SrCaHg2Sn2 (P3m1)

This crystal was built from SrCaZn2Sn2 (P3m1) by replacing Zn by Hg.

The geometry is from PBEsol (our DFT code, 420 eV cutoff) under symmetry constraints. Values from the hybrid HSE06 (our DFT code), the machine-learned potential PET-OMAD-S and r2SCAN (our DFT code) follow a separate relaxation.

Computing times, on virtual CPUs of a shared Intel Xeon server
Method | k-points | One run
PBEsol (our DFT code) | 10×10×5 | 86 s on 1 CPU
r2SCAN (our DFT code) | 10×10×5 | 88 s on 1 CPU
HSE12s (our DFT code) | 8×8×4 | 1.7 min on 6 CPUs
HSE06 (our DFT code) | 8×8×4 | 84 s on 6 CPUs
PET-OMAD-S | n/a | under 1 s on 1 CPU
One run is the wall time to compute the 6-atom cell from scratch, at fixed geometry with those k-points, plus any analysis of its bands, orbitals and charges, which differs between methods.

HSE06 tends to make a metal's bands too wide and its moments too large, so a GGA is often nearer to measurement. The density of states is a broadened average over interpolated bands, and can be 20% or more from the value at the Fermi level itself.

Property | PBEsol | HSE06 | PET-OMAD-S | r2SCAN
Formation energy (eV/atom) | −0.631 | −0.591 | −0.626 | −0.621
Volume per atom (Å³) | 26.73 | 27.77 | 26.63 | 27.76
Bulk modulus (GPa) | 47 | 44 | 45 | 45
Density of states at E_F (states/eV per atom) | 0.15 | 0.09 | n/a | 0.13
Shear modulus (GPa) | 29 | 29 | 27 | 27
Debye temperature from elasticity (K) | 211 | 213 | 205 | 207
Highest phonon at Γ (cm⁻¹) | 173 | 175 | 167 | 173

It has no band gap in PBEsol. It has none in HSE12s or HSE06 either. BEEF-vdW in the program VASP disagrees on the formation energy, giving −0.433 eV/atom.

At 0 K, PBEsol finds no imaginary vibration at the zone centre.

Trigonal, P3m1 (No. 156), with a = 4.859 Å, c = 7.843 Å
Ca 1a (0, 0, 0.498)
Hg 1b (1/3, 2/3, 0.316), 1c (2/3, 1/3, 0.796)
Sr 1a (0, 0, 0.000)
Sn 1b (1/3, 2/3, 0.707), 1c (2/3, 1/3, 0.220)